Orthorhombic V4Tl3O8 from first principles

The starting structure is that of Na3Co4O8 (Pmmn), with Co replaced by V, and Na replaced by Tl.

VASP relaxed the atoms and the lattice in PBE+U, with PBE PAW potentials (O, V_pv, Tl_d), a 520 eV cutoff, Gaussian smearing of 0.05 eV, U = 3.25 eV on V d and 7×2×2 k-points along the computed cell's own vectors. r2SCAN was run once at that geometry, with no U, from the same starting spins. The spins are collinear and spin–orbit coupling is left out, so no moment has an orbital part. An atom's moment is the part within a sphere round it, so the atoms' moments needn't add up to the cell's. In a test, such moments on V to Ni lay typically 0.2 to 0.4 μB from measured ordered moments. In a test, a search of spin orders like the one below ended with antiparallel spins for three in four known antiferromagnets, and with parallel ones for seven in eight ferromagnets.

Computing times, on virtual CPUs of a shared server
Method | k-points | Work | Runs | Total CPU time
PBE+U (VASP) | 7×2×2 | 1 cell of 30 atoms, relaxed | 12 | 29 h
r2SCAN (VASP) | 7×2×2 | 1 cell of 30 atoms, fixed geometry | 1 | 3.1 h
A total includes any relaxation, mostly from another method's geometry, and further runs for band edges, spin states, other properties or references, whose cells and meshes can differ.

The atoms moved far, or the cell changed much in shape, as it relaxed. So its bonds may not be those of the starting structure. In a metal, r2SCAN tends to overstate moments. The PBE+U formation energy is against the pure elements, each relaxed by the same method but with no U on V. It includes the fitted corrections of Wang et al. (2021) that the Materials Project uses: −0.687 eV for each O and −1.700 eV for each V. In a test on known compounds, such values lay typically 0.05 eV per atom from measured enthalpies, and over 0.18 in one case of ten. It doesn't show whether the crystal is stable against other compounds.

The crystal is orthorhombic (Pmmn). Its 30-atom cell in fractional coordinates:
a, b, c = 3.126, 14.161, 10.141 Å; α, β, γ = 90°, 90°, 90°
O 0 0.8218 0.2795
O 0 0.8227 0.8005
O 0 0.1782 0.2795
O 0 0.6766 0.4608
O 0 0.1773 0.8005
O 0 0.6801 0.962
O 0 0.3234 0.4608
O 0 0.3199 0.962
O 0.5 0.8234 0.5392
O 0.5 0.8199 0.038
O 0.5 0.6773 0.1995
O 0.5 0.6782 0.7205
O 0.5 0.1801 0.038
O 0.5 0.3227 0.1995
O 0.5 0.1766 0.5392
O 0.5 0.3218 0.7205
V 0 0.7499 0.1266
V 0 0.2501 0.1266
V 0 0.7547 0.6244
V 0 0.2453 0.6244
V 0.5 0.7453 0.3756
V 0.5 0.2547 0.3756
V 0.5 0.2499 0.8734
V 0.5 0.7501 0.8734
Tl 0 0.5 0.7175
Tl 0 0.5 0.3783
Tl 0 0 0.9333
Tl 0.5 0 0.2825
Tl 0.5 0.5 0.0667
Tl 0.5 0 0.6217

Spin moments in μB, in the same order of atoms:
PBE+U: −0.05 −0.02 −0.05 −0.02 −0.02 −0.03 −0.02 −0.03 −0.02 −0.03 −0.02 −0.05 −0.03 −0.02 −0.02 −0.05 1.11 1.11 1.86 1.86 1.86 1.86 1.11 1.11 −0.01 0.00 0.01 −0.01 0.01 0.00
r2SCAN: −0.05 −0.03 −0.05 −0.03 −0.03 −0.03 −0.03 −0.03 −0.03 −0.03 −0.03 −0.05 −0.03 −0.03 −0.03 −0.05 1.20 1.20 1.72 1.72 1.72 1.72 1.20 1.20 0.00 −0.01 0.02 0.00 0.02 −0.01

Property | Method and value
Net spin moment of the 30-atom cell | PBE+U gives 12.00 μB, r2SCAN gives 12.00 μB
Formation energy | PBE+U gives −1.987 eV/atom
Volume | PBE+U gives 14.96 Å³ per atom

In PBE+U the state given has parallel spins, and no gap or one of under 0.1 eV. Its spins started with sizes of 3 μB on V. The crystal was first relaxed from a start with parallel spins, and two other patterns of signs were then tried at that geometry. The first state is the one given. The nearest other had antiparallel spins that cancel, and lay within 1 meV per atom of V of it, above or below. So small a difference leaves the true order open. The relaxation kept the symmetry of the atoms and their starting spins. Any distortions of under 0.02 Å were then averaged out.